Relaxed structures: PaC2

The outermost plane of C on both faces of a (001) film of PaC2 was replaced by Si or Ge. The film has 9 atoms in its cell. They relaxed, at the in-plane lattice that an earlier step gave it.

A (001) film of PaC2, about 9 Å thick, relaxed in PBEsol (VASP):
9
Lattice="3.5731 0 0 0 3.5731 0 0 0 20.4426" pbc="T T F"
C 0 0 6.537
Pa 1.787 1.787 7.25
C 0 0 7.901
C 1.787 1.787 9.537
Pa 0 0 10.221
C 1.787 1.787 10.905
C 0 0 12.542
Pa 1.787 1.787 13.192
C 0 0 13.906

A (001) film of PaC2, about 9 Å thick, relaxed in LDA (our DFT code):
9
Lattice="3.5731 0 0 0 3.5731 0 0 0 20.4426" pbc="T T F"
C 0 0 6.564
Pa 1.787 1.787 7.265
C 0 0 7.911
C 1.787 1.787 9.544
Pa 0 0 10.221
C 1.787 1.787 10.899
C 0 0 12.532
Pa 1.787 1.787 13.177
C 0 0 13.879

A (001) film of PaC2, about 9 Å thick, with Si for the outermost C, relaxed in PBEsol (VASP):
9
Lattice="3.5731 0 0 0 3.5731 0 0 0 20.3624" pbc="T T F"
Si 0 0 5.683
Pa 1.787 1.787 7.301
C 0 0 7.567
C 1.787 1.787 9.488
Pa 0 0 10.181
C 1.787 1.787 10.875
C 0 0 12.796
Pa 1.787 1.787 13.062
Si 0 0 14.679

A (001) film of PaC2, about 9 Å thick, with Si for the outermost C, relaxed in LDA (our DFT code):
9
Lattice="3.5731 0 0 0 3.5731 0 0 0 20.3624" pbc="T T F"
Si 0 0 5.73
Pa 1.787 1.787 7.32
C 0 0 7.591
C 1.787 1.787 9.495
Pa 0 0 10.181
C 1.787 1.787 10.868
C 0 0 12.771
Pa 1.787 1.787 13.043
Si 0 0 14.633

A (001) film of PaC2, about 9 Å thick, with Ge for the outermost C, relaxed in PBEsol (VASP):
9
Lattice="3.5731 0 0 0 3.5731 0 0 0 20.3624" pbc="T T F"
Ge 0 0 5.518
Pa 1.787 1.787 7.307
C 0 0 7.548
C 1.787 1.787 9.487
Pa 0 0 10.181
C 1.787 1.787 10.875
C 0 0 12.815
Pa 1.787 1.787 13.056
Ge 0 0 14.844

A (001) film of PaC2, about 9 Å thick, with Ge for the outermost C, relaxed in LDA (our DFT code):
9
Lattice="3.5731 0 0 0 3.5731 0 0 0 20.3624" pbc="T T F"
Ge 0 0 5.573
Pa 1.787 1.787 7.326
C 0 0 7.577
C 1.787 1.787 9.495
Pa 0 0 10.181
C 1.787 1.787 10.868
C 0 0 12.786
Pa 1.787 1.787 13.036
Ge 0 0 14.789
